Relaxed structures: Tm2Pd2In

Films of Tm2Pd2In with (100) faces were cut to different thicknesses. Each has the bulk's composition, and bare surfaces. The in-plane lattice was held at the bulk's, and all atoms relaxed.

Tm2Pd2In (P4/mbm), spin-polarized, relaxed in PBEsol:
{"group": "P4/mbm", "cell": {"a": 7.51, "c": 3.761}, "sites": [["In", "2b", 0, 0, 0.5], ["Pd", "4h", 0.1306, 0.3694, 0.5], ["Tm", "4g", 0.1707, 0.6707, 0]]}

Tm2Pd2In (P4/mbm), spin-polarized, relaxed in r2SCAN:
{"group": "P4/mbm", "cell": {"a": 7.636, "c": 3.722}, "sites": [["In", "2b", 0, 0, 0.5], ["Pd", "4h", 0.1286, 0.3714, 0.5], ["Tm", "4g", 0.173, 0.673, 0]]}

The (100) surface of Tm2Pd2In (P4/mbm), 3.8 Å film, spin-polarized, relaxed in PBEsol:
5
Lattice="7.5101 0 0 0 3.7614 0 0 0 15.565" pbc="T T F"
Tm 4.709 0 6.385
Pd 2.54 1.881 7.174
In 0 1.881 7.782
Pd 4.97 1.881 8.391
Tm 2.801 0 9.179
